Relaxed structures: Rb2AgInF6

In Rb2AgInF6, every Ag atom was replaced by Na or Cu. Each began in the structure of Rb2AgInF6, and the atoms and the lattice relaxed within its symmetry.

Rb2AgInF6 (Fm-3m), unstable to distortion according to a learned potential, relaxed in r2SCAN (VASP):
{"group": "Fm-3m", "cell": {"a": 8.919}, "sites": [["Ag", "4b", 0, 0, 0.5], ["F", "24e", 0, 0, 0.2331], ["In", "4a", 0, 0, 0], ["Rb", "8c", 0.25, 0.25, 0.25]]}

Rb2AgInF6 (Fm-3m), unstable to distortion according to a learned potential, relaxed in rSCAN (VASP):
{"group": "Fm-3m", "cell": {"a": 8.897}, "sites": [["Ag", "4b", 0, 0, 0.5], ["F", "24e", 0, 0, 0.2332], ["In", "4a", 0, 0, 0], ["Rb", "8c", 0.25, 0.25, 0.25]]}

Rb2NaInF6 (Fm-3m), relaxed in rSCAN (VASP):
{"group": "Fm-3m", "cell": {"a": 8.625}, "sites": [["F", "24e", 0, 0, 0.241], ["In", "4a", 0, 0, 0], ["Na", "4b", 0, 0, 0.5], ["Rb", "8c", 0.25, 0.25, 0.25]]}

Rb2CuInF6 (Fm-3m), unstable to distortion according to a learned potential, relaxed in r2SCAN (VASP):
{"group": "Fm-3m", "cell": {"a": 8.586}, "sites": [["Cu", "4b", 0, 0, 0.5], ["F", "24e", 0, 0, 0.2449], ["In", "4a", 0, 0, 0], ["Rb", "8c", 0.25, 0.25, 0.25]]}

Rb2CuInF6 (Fm-3m), unstable to distortion according to a learned potential, relaxed in PBEsol (Quantum ESPRESSO):
{"group": "Fm-3m", "cell": {"a": 8.55}, "sites": [["Cu", "4b", 0, 0, 0.5], ["F", "24e", 0, 0, 0.2463], ["In", "4a", 0, 0, 0], ["Rb", "8c", 0.25, 0.25, 0.25]]}

Rb2CuInF6 (Fm-3m), unstable to distortion according to a learned potential, relaxed in rSCAN (VASP):
{"group": "Fm-3m", "cell": {"a": 8.565}, "sites": [["Cu", "4b", 0, 0, 0.5], ["F", "24e", 0, 0, 0.2451], ["In", "4a", 0, 0, 0], ["Rb", "8c", 0.25, 0.25, 0.25]]}
